Computed properties of MoNi2Sn (Fm-3m)

The starting structure is that of Ni2MnIn (Fm-3m), with In replaced by Sn and Mn replaced by Mo.

We optimised the atoms and lattice with plane-wave PBEsol in VASP, keeping the symmetry. We then ran LDA (GPAW) and all-electron LDA (VWN) (FLEUR) on the result. For comparison we relaxed it with the machine-learned potential MACE-MPA-0.

Computing times, on virtual CPUs of a shared server
Method | k-points | One run
PBEsol (VASP) | 10×10×10 | not given
LDA (GPAW) | 10×10×10 | 3.7 min on 2 CPUs
LDA (VWN) (FLEUR) | 10×10×10 | not given
MACE-MPA-0 | n/a | under 1 s on 1 CPU
One run is the wall time to compute the 4-atom cell from scratch, at fixed geometry with those k-points, plus any analysis of its bands, orbitals and charges, which differs between methods.

A machine-learned potential finds that this structure, once disturbed, distorts and gains at least 19 meV per atom. The density of states is a broadened average over interpolated bands, and can be 20% or more from the value at the Fermi level itself. The Fermi velocity is from interpolated bands, which at times puts it 10 to 20% too low. The spins were started parallel, and another order may lie lower. The k-mesh alone can make changes of about 3% in the density of states, so its trend here is hardly resolved.

The crystal is cubic (Fm-3m). Its primitive cell in POSCAR format:
MoNi2Sn
1.0
-2.1398 -2.1398 3.0262
-2.1398 2.1398 3.0262
-4.2796 0 0
Ni Mo Sn
2 1 1
Direct
0.75 0.75 0.75
0.25 0.25 0.25
0.5 0.5 0.5
0 0 0

At 0 K, MACE-MPA-0 finds it unstable against strain. In PBEsol it is unstable against its elements.

Property | PBEsol | MACE-MPA-0 | LDA | LDA (VWN)
Formation energy (eV/atom) | 0.061 | 0.118 | n/a | n/a
Spin moment per atom (μB) | 0.26 | n/a | 0.13 | 0.16
Volume per atom (Å³) | 13.86 | 14.20 | n/a | n/a
Density of states at E_F (states/eV per atom) | 1.10 | n/a | 1.34 | 1.30
Mean Fermi velocity (10⁵ m/s) | 2.3 | n/a | 2.2 | 2.2

It has no band gap in PBEsol, and the states at the Fermi level are mainly Mo d and Ni d.